Trigonal LiCrPBr from first principles

The starting structure is that of LiVS2 (P-3m1), with S replaced by equal parts of P and Br and V replaced by Cr in one ordered arrangement.

PBEsol: plane-wave DFT (VASP), gave the structure
HSEsol: hybrid DFT (VASP), at the PBEsol geometry
SevenNet-l3i5: machine-learned potential, relaxed for itself

Computing times, on virtual CPUs of a shared server
Method | k-points | One run
PBEsol (VASP) | 9×9×4 | 93 s on 1 CPU
r2SCAN (VASP) | 9×9×4 | 4.9 min on 1 CPU
HSEsol (VASP) | 5×5×2 | 10 min on 2 CPUs
SevenNet-l3i5 | n/a | under 1 s on 1 CPU
One run is the wall time to compute the 4-atom cell from scratch, at fixed geometry with those k-points, plus any analysis of its bands, orbitals and charges, which differs between methods.

The HSEsol k-mesh misses a band edge, which was reached by a step of 0.12 eV along the PBEsol bands. The formation energy's elemental references include the Br2 molecule and orthorhombic P. Bulk LiCrPBr was computed with parallel spins. At its relaxed geometry under PBEsol, the lower of two antiparallel starts ends within 15 meV per magnetic atom, so the true order is left open.

data_LiCrPBr
_symmetry_space_group_name_H-M 'P3m1'
_symmetry_Int_Tables_number 156
_cell_length_a 3.519
_cell_length_b 3.519
_cell_length_c 6.475
_cell_angle_alpha 90
_cell_angle_beta 90
_cell_angle_gamma 120
loop_
_atom_site_label
_atom_site_fract_x
_atom_site_fract_y
_atom_site_fract_z
Li1 0 0 0.5264
P1 0.3333 0.6667 0.7759
Cr1 0 0 0.9592
Br1 0.6667 0.3333 0.2386

Property | PBEsol | HSEsol | SevenNet-l3i5
Band gap (eV) | 0.45 | 1.32 | n/a
Formation energy (eV/atom) | −0.632 | n/a | −0.621
Spin moment per atom (μB) | 0.75 | 0.75 | n/a
Volume per atom (Å³) | 17.37 | n/a | 18.72
Bulk modulus (GPa) | n/a | n/a | 42

In PBEsol the valence edge is mainly Cr d and P p; the conduction edge is mainly Cr d.

At 0 K, PBEsol finds no imaginary vibration at the zone centre.